Relaxed structures: SrSnGeO5

One point defect at a time was put into SrSnGeO5: Sn vacancy; O interstitial; H interstitial. The perfect cell has 32 atoms. Its lattice was held, and the atoms relaxed.

SrSnGeO5 (C2/c), relaxed in PBEsol:
{"group": "C2/c", "cell": {"a": 6.912, "b": 9.323, "c": 7.313, "beta": 113.44}, "sites": [["Ge", "4e", 0, 0.3145, 0.75], ["O", "4e", 0, 0.0791, 0.25], ["O", "8f", 0.1066, 0.2079, 0.6121], ["O", "8f", 0.1833, 0.4331, 0.9228], ["Sn", "4a", 0, 0, 0], ["Sr", "4e", 0, 0.3357, 0.25]]}

A neutral Sn vacancy in SrSnGeO5 (C2/c), 32-atom cell, spin-polarized, relaxed in PBEsol:
31
Lattice="6.9119 0 0.0065 -0.5401 -4.6613 -6.71 -0.5401 4.6613 -6.71" pbc="T T T"
O 4.848 -0.167 -11.57
O 2.588 -0.95 -10.846
O -0.232 0.881 -9.624
O 1.548 2.907 -9.064
O 4.764 -1.935 -8.948
Sr 4.005 2.787 -8.725
Sr 0.161 -1.414 -8.516
O 3.883 0.132 -8.512
Ge 3.546 -3.041 -8.296
Ge 0.374 1.827 -8.281
O 2.46 -2.096 -7.287
O 1.11 0.539 -7.301
O 6.061 2.705 -7.306
Sn 6.257 -4.557 -6.739
Sn 2.968 -0.144 -6.672
O 3.209 1.91 -6.235
O -0.162 -2.589 -6.132
O 4.932 -0.316 -6.011
O 1.184 4.126 -6.043
Ge 2.055 2.826 -5.219
Ge 5.698 -1.635 -5.092
O 2.197 -0.814 -4.969
Sr 2.115 -3.259 -4.81
Sr 5.228 1.92 -4.667
O 4.481 -2.725 -4.411
O 0.9 1.877 -4.253
O 6.415 -0.756 -3.728
Sn 1.45 0.02 -3.344
O 3.396 0.78 -2.985
O 0.66 0.815 -1.723
O 4.84 0.296 -0.684

A neutral O interstitial in SrSnGeO5 (C2/c), 32-atom cell, relaxed in PBEsol:
33
Lattice="6.9119 0 0.0065 -0.5401 -4.6613 -6.71 -0.5401 4.6613 -6.71" pbc="T T T"
O 5.146 -0.744 -11.734
O 2.396 -0.611 -10.6
Sn 4.387 -0.076 -10.018
O 4.75 -2.086 -9.606
O -0.583 0.652 -9.581
O 1.342 2.715 -9.305
Sr 0.324 -1.537 -8.623
O 3.58 0.729 -8.383
Ge 0.163 1.748 -8.416
Ge 3.806 -2.826 -8.276
Sr 3.63 3.162 -8.334
O 2.488 -1.903 -7.46
O 5.952 2.742 -7.48
O 5.108 -1.378 -7.449
O 0.847 0.629 -7.202
O 4.4 -4.053 -7.112
Sn -0.521 -4.649 -6.7
Sn 2.767 0.036 -6.731
O 1.467 3.996 -6.262
O 4.858 -0.831 -6.116
O 3.362 1.909 -5.968
O 0.019 -2.802 -5.846
Sr 2.363 -3.134 -5.144
Sr 5.723 1.517 -5.126
Ge 2.227 2.932 -5.067
O 2.288 -0.717 -4.978
Ge 5.818 -1.876 -4.881
O 1.1 1.905 -4.17
O 4.574 -2.764 -4.023
O 6.466 -0.6 -3.884
Sn 1.547 0.019 -3.295
O 3.411 0.652 -2.633
O 0.628 0.756 -1.706

A neutral H interstitial in SrSnGeO5 (C2/c), 32-atom cell, relaxed in PBEsol:
33
Lattice="6.9119 0 0.0065 -0.5401 -4.6613 -6.71 -0.5401 4.6613 -6.71" pbc="T T T"
O 5.1 -0.802 -11.726
O 2.361 -0.71 -10.521
Sn 4.371 -0.053 -10.043
O -0.567 0.65 -9.66
O 1.353 2.677 -9.283
O 4.885 -1.897 -9.106
Sr 0.434 -1.563 -8.725
Ge 3.683 -2.973 -8.352
Ge 0.139 1.71 -8.43
Sr 3.642 3.106 -8.377
O 3.698 0.682 -8.324
O 2.518 -1.973 -7.452
O 5.937 2.697 -7.471
O 0.787 0.527 -7.253
O 4.379 -4.082 -7.152
H 5.115 -0.993 -7.096
Sn 2.717 0.027 -6.731
Sn -0.536 4.63 -6.716
O 4.885 -0.742 -6.17
O 1.452 4.02 -6.246
O -0.071 -2.767 -5.96
O 3.319 1.91 -5.988
Sr 2.256 -3.177 -5.097
Ge 2.182 2.91 -5.076
O 2.237 -0.787 -5.007
Sr 5.613 1.49 -5.034
Ge 5.754 -1.862 -4.932
O 1.032 1.862 -4.22
O 4.504 -2.761 -4.083
O 6.393 -0.643 -3.845
Sn 1.485 -0.046 -3.339
O 3.482 0.652 -2.88
O 0.716 0.737 -1.698
